Relaxed structures: ZnSnAs2

In ZnSnAs2, one Zn atom in 8 was replaced by In, Au or Bi. All runs used one cell of 32 atoms, in which the atoms and the lattice relaxed.

In substituting for Zn in ZnSnAs2 (P-4m2), 1 in 8, relaxed in PBE:
{"group": "I-42m", "cell": {"a": 12.034, "c": 11.873}, "sites": [["As", "8i", 0.1245, 0.1245, 0.611], ["As", "8i", 0.1326, 0.1326, 0.1199], ["As", "16j", 0.124, 0.3752, 0.8885], ["In", "2a", 0, 0, 0], ["Sn", "16j", 0.002, 0.2524, 0.747], ["Zn", "2b", 0, 0, 0.5], ["Zn", "4c", 0, 0.5, 0], ["Zn", "8i", 0.2473, 0.2473, 0.4962]]}

Au substituting for Zn in ZnSnAs2 (P-4m2), 1 in 8, relaxed in PBE:
{"group": "I-42m", "cell": {"a": 11.943, "c": 11.84}, "sites": [["As", "8i", 0.1241, 0.1241, 0.6138], ["As", "8i", 0.1273, 0.1273, 0.1124], ["As", "16j", 0.1241, 0.3745, 0.8885], ["Au", "2a", 0, 0, 0], ["Sn", "16j", 0.0014, 0.2505, 0.2498], ["Zn", "2b", 0, 0, 0.5], ["Zn", "4c", 0, 0.5, 0], ["Zn", "8i", 0.2484, 0.2484, 0.4997]]}

Bi substituting for Zn in ZnSnAs2 (P-4m2), 1 in 8, relaxed in PBE:
{"group": "I-42m", "cell": {"a": 12.092, "c": 11.967}, "sites": [["As", "8i", 0.1234, 0.1234, 0.6108], ["As", "8i", 0.141, 0.141, 0.1283], ["As", "16j", 0.1222, 0.3746, 0.8897], ["Bi", "2a", 0, 0, 0], ["Sn", "16j", 0.0015, 0.2545, 0.7443], ["Zn", "2b", 0, 0, 0.5], ["Zn", "4c", 0, 0.5, 0], ["Zn", "8i", 0.2447, 0.2447, 0.495]]}
